Computed properties of Hg6S2SeTe3 (Pmmm)

Hg6S2SeTe3 was built from Pb6S2SeTe3 (Pmmm; itself made from Pb2STe by substitution) by replacing Pb by Hg.

How was it computed?
The geometry is from r2SCAN (our DFT code, 500 eV cutoff) under symmetry constraints. Values from PBEsol (our DFT code) and the machine-learned potential PET-OMAD-S follow a separate relaxation.

Computing times, on virtual CPUs of a shared Intel Xeon server
Method | k-points | One run
r2SCAN (our DFT code) | 7×5×3 | 1.8 min on 4 CPUs
r2SCAN (VASP) | 7×5×3 | not given
PBEsol (our DFT code) | 7×5×3 | 3.5 min on 1 CPU
mBEEF (VASP) | 7×5×3 | not given
r2SCAN+rVV10 (our DFT code) | 7×5×3 | 66 s on 4 CPUs
HSE06 (VASP) | 4×3×2 | not given
PET-OMAD-S | n/a | under 1 s on 1 CPU
One run is the wall time to compute the 12-atom cell from scratch, at fixed geometry with those k-points, plus any analysis of its bands, orbitals and charges, which differs between methods.

A machine-learned potential finds that this structure, once disturbed, distorts and gains at least 137 meV per atom. The formation energy's elemental references include the S8 molecule. The density of states is a broadened average over interpolated bands, and can be 20% or more from the value at the Fermi level itself.

Where are the atoms?
data_Hg6S2SeTe3
_symmetry_space_group_name_H-M 'Pmmm'
_symmetry_Int_Tables_number 47
_cell_length_a 4.131
_cell_length_b 5.88
_cell_length_c 12.468
_cell_angle_alpha 90
_cell_angle_beta 90
_cell_angle_gamma 90
loop_
_atom_site_label
_atom_site_fract_x
_atom_site_fract_y
_atom_site_fract_z
S1 0 0.5 0.3356
Se1 0 0.5 0
Te1 0.5 0 0.5
Te2 0.5 0 0.1688
Hg1 0 0 0.3338
Hg2 0.5 0.5 0.5
Hg3 0.5 0.5 0.1774
Hg4 0 0 0

What does the calculation predict?
Formation energy (eV/atom): r2SCAN gives −0.028, PBEsol gives −0.034, PET-OMAD-S gives −0.027
Volume per atom (Å³): r2SCAN gives 25.23, PBEsol gives 24.27, PET-OMAD-S gives 24.23
Density of states within 0.4 eV of E_F (states/eV per atom): r2SCAN gives 0.42, PBEsol gives 0.45

It has no band gap in r2SCAN.

What is known of its stability?
At 0 K, PET-OMAD-S finds it unstable, with imaginary vibration at the zone centre (down to 79i cm⁻¹).